Trigonal LiAsCl6 from first principles

This crystal was modelled from LiAsF6 (R-3) by replacing F by Cl.

Method
r2SCAN: meta-GGA DFT (VASP), gave the structure
HSE06@PBE: hybrid DFT (GPAW), at the r2SCAN geometry
PBEsol: plane-wave DFT (VASP), relaxed for itself
PET-MAD-S 1.6+D3(BJ): machine-learned potential, relaxed for itself

Computing times, on virtual CPUs of a shared Intel Xeon server
Method | k-points | One run
r2SCAN (VASP) | 5×5×5 | not given
PBEsol (VASP) | 5×5×5 | not given
SCAN (GPAW) | 5×5×5 | 6.3 min on 2 CPUs
HSE06@PBE (GPAW) | 3×3×3 | 1.7 min on 2 CPUs
PET-MAD-S 1.6+D3(BJ) | n/a | under 1 s on 1 CPU
One run is the wall time to compute the 8-atom cell from scratch, at fixed geometry with those k-points, plus any analysis of its bands, orbitals and charges, which differs between methods.

A machine-learned potential finds that this structure, once disturbed, distorts and gains at least 34 meV per atom.

Structure
Trigonal, R-3 (No. 148, hexagonal axes), with a = 6.130 Å, c = 16.678 Å
Li 3b (0, 0, 1/2)
Cl 18f (0.3054, 0.0057, 0.0782)
As 3a (0, 0, 0)

Li has 6 Cl at 2.62 Å; As has 6 Cl at 2.27 Å.

Properties
Property | r2SCAN | HSE06@PBE | PBEsol | PET-MAD-S 1.6+D3(BJ)
Band gap (eV) | 1.57 | 2.46 | 1.20 | n/a
Formation energy (eV/atom) | −0.878 | n/a | −0.785 | −0.967
Volume per atom (Å³) | 22.62 | n/a | 22.12 | 21.68
Bulk modulus (GPa) | n/a | n/a | 17 | 22
Shear modulus (GPa) | n/a | n/a | 8 | 14
Debye temperature from elasticity (K) | n/a | n/a | 206 | 261
Highest TO phonon at Γ (cm⁻¹) | n/a | n/a | 318 | 324

In r2SCAN the valence edge is mainly Cl p; the conduction edge is mainly Cl p and As s. Local-orbital LDA in the program SIESTA disagrees on the volume per atom, giving 19.68 Å³.

Stability
At 0 K, PBEsol finds no imaginary vibration at the zone centre.